Relaxed structures: Li2CN2

In Li2CN2, a fraction x of the N atoms was replaced by P. Every composition used one cell of 10 atoms with 4 of these sites, and the atoms and the lattice relaxed.

Li2CPN (Fmm2), relaxed in PBEsol (VASP):
{"group": "Fmm2", "cell": {"a": 6.096, "b": 6.097, "c": 9.598}, "sites": [["C", "4a", 0, 0, 0.0256], ["Li", "8b", 0.25, 0.25, 0.2354], ["N", "4a", 0, 0, 0.1522], ["P", "4a", 0, 0, 0.8515]]}

Li2CP2 (Fmmm), relaxed in PBEsol (VASP):
{"group": "Fmmm", "cell": {"a": 6.888, "b": 6.89, "c": 9.913}, "sites": [["C", "4a", 0, 0, 0], ["Li", "8f", 0.25, 0.25, 0.25], ["P", "8i", 0, 0, 0.166]]}
